Relaxed structures: Fe3Co

Films of Fe3Co with (010) faces were cut to different thicknesses. Each has the bulk's composition, and bare surfaces. Indices refer to the conventional cell of the ordered crystal (Immm). On the cubic axes of the simpler crystal in which Fe and Co aren't told apart, (010) is of the type {110}. The in-plane lattice was held at the bulk's, and all atoms relaxed.

The (010) surface of Fe3Co (Immm), 4.0 Å film, spin-polarized, relaxed in PBEsol (VASP):
8
Lattice="7.944 0 0 0 2.8009 0 0 0 14.9797" pbc="T T F"
Fe 3.972 0 6.464
Fe 1.937 1.4 6.521
Fe 6.007 1.4 6.521
Co 0 0 6.661
Co 3.972 1.4 8.319
Fe 2.035 0 8.458
Fe 5.909 0 8.458
Fe 0 1.4 8.516

The (010) surface of Fe3Co (Immm), 5.9 Å film, spin-polarized, relaxed in PBEsol (VASP):
12
Lattice="7.944 0 0 0 2.8009 0 0 0 16.9594" pbc="T T F"
Fe 3.972 0 6.527
Fe 1.961 1.4 6.503
Fe 5.983 1.4 6.503
Co 0 0 6.58
Fe 2.002 0 8.48
Fe 5.942 0 8.48
Fe 0 1.4 8.48
Co 3.972 1.4 8.48
Co 0 0 10.379
Fe 3.972 0 10.432
Fe 1.961 1.4 10.457
Fe 5.983 1.4 10.457

The (010) surface of Fe3Co (Immm), 7.9 Å film, spin-polarized, relaxed in PBEsol (VASP):
16
Lattice="7.944 0 0 0 2.8009 0 0 0 18.9391" pbc="T T F"
Fe 3.972 0 6.522
Fe 1.957 1.4 6.497
Fe 5.987 1.4 6.497
Co 0 0 6.597
Fe 1.998 0 8.473
Fe 5.946 0 8.473
Fe 0 1.4 8.483
Co 3.972 1.4 8.456
Co 0 0 10.483
Fe 3.972 0 10.456
Fe 1.974 1.4 10.466
Fe 5.97 1.4 10.466
Co 3.972 1.4 12.342
Fe 2.015 0 12.442
Fe 5.929 0 12.442
Fe 0 1.4 12.417
